Relaxed structures: W2S3Se

In W2S3Se, one S atom in 12 (site 2 of 3) was replaced by P or As. All runs used one cell of 24 atoms, in which the atoms and the lattice relaxed.

P substituting for S (site 2 of 3) in W2S3Se (P3m1), 1 in 12, relaxed in rev-vdW-DF2 (VASP):
{"group": "P3m1", "cell": {"a": 6.427, "c": 12.408}, "sites": [["P", "1a", 0, 0, 0.1142], ["S", "1c", "2/3", "1/3", 0.6297], ["S", "1c", "2/3", "1/3", 0.8812], ["S", "3d", 0.0007, 0.5003, 0.1158], ["S", "3d", 0.1658, 0.3317, 0.8813], ["S", "3d", 0.1669, 0.3339, 0.6294], ["Se", "1a", 0, 0, 0.3793], ["Se", "3d", 0.5009, 0.0018, 0.3792], ["W", "1a", 0, 0, 0.7549], ["W", "1c", "2/3", "1/3", 0.2393], ["W", "3d", 0.0002, 0.5001, 0.7557], ["W", "3d", 0.1661, 0.3322, 0.2392]]}

As substituting for S (site 2 of 3) in W2S3Se (P3m1), 1 in 12, relaxed in rev-vdW-DF2 (VASP):
{"group": "P3m1", "cell": {"a": 6.436, "c": 12.457}, "sites": [["As", "1a", 0, 0, 0.1038], ["S", "1c", "2/3", "1/3", 0.6296], ["S", "1c", "2/3", "1/3", 0.88], ["S", "3d", 0.0002, 0.5001, 0.1185], ["S", "3d", 0.1662, 0.3323, 0.8798], ["S", "3d", 0.1668, 0.3337, 0.6292], ["Se", "1a", 0, 0, 0.3783], ["Se", "3d", 0.501, 0.002, 0.3808], ["W", "1a", 0, 0, 0.7543], ["W", "1c", "2/3", "1/3", 0.241], ["W", "3d", 0.0001, 0.5001, 0.7549], ["W", "3d", 0.1675, 0.3351, 0.2412]]}
